Computed properties of Rb5LiO6 (Imm2)

This crystal was built from RbO (Immm) by replacing 16.7% of the Rb by Li in an ordered pattern.

The geometry is from r2SCAN (VASP, 520 eV cutoff) under symmetry constraints. Values from the hybrid HSE06 (VASP) and PBEsol (VASP) follow a separate relaxation.

Computing times, on virtual CPUs of a shared Intel Xeon server
Method | k-points | One run
r2SCAN (VASP) | 5×5×5 | 4.6 min on 2 CPUs
PBEsol (VASP) | 5×5×5 | 3.4 min on 1 CPU
HSE06 (VASP) | 3×3×3 | 6.9 min on 16 CPUs
DSH (VASP) | 3×3×3 | 10 min on 8 CPUs
One run is the wall time to compute the 12-atom cell from scratch, at fixed geometry with those k-points, plus any analysis of its bands, orbitals and charges, which differs between methods. One run of DSH (VASP) leaves out the run for its permittivity. Semilocal runs correct the energies, forces and stresses of HSE06 (VASP) for a coarse k-mesh, and a single run's time leaves them out.

An atom moved by 1.1 Å as the cell relaxed, so its bonds may not be those that it was built with. The HSE06 k-mesh is coarse, which can put its gap about 0.05 eV off.

The crystal is orthorhombic (Imm2). Its primitive cell in POSCAR format:
Rb5LiO6
1.0
0 -6.1696 0
0 0 7.1488
-5.6958 -3.0848 3.5744
O Li Rb
6 1 5
Direct
0.6219 0.9685 0
0.9757 0.3369 0.2964
0.2721 0.6333 0.7036
0.3781 0.9685 0
0.7279 0.3369 0.2964
0.0243 0.6333 0.7036
0 0.4147 0
0.3234 0.5495 0.3532
0.6766 0.9028 0.6468
0 0.8042 0
0.3376 0.0633 0.3247
0.6624 0.3881 0.6753

Property | r2SCAN | HSE06 | PBEsol
Band gap (eV) | 2.41 | 3.42 | 1.96
Formation energy (eV/atom) | −1.201 | −1.053 | −1.123
Volume per atom (Å³) | 20.93 | 21.45 | 20.57
Mean static permittivity | n/a | n/a | 6.0
Bulk modulus (GPa) | n/a | n/a | 25
Harmonic-mean electron mass (m_e) | 0.715 | n/a | 0.691

In r2SCAN the gap is indirect; the valence edge is mainly O p; the conduction edge is mainly O p, Rb s and O s. The hybrid DSH in the program VASP disagrees on the band gap, giving 5.93 eV. mBJ in the program VASP has no result, as it failed a test of convergence.

At 0 K, PBEsol finds no imaginary vibration at the zone centre.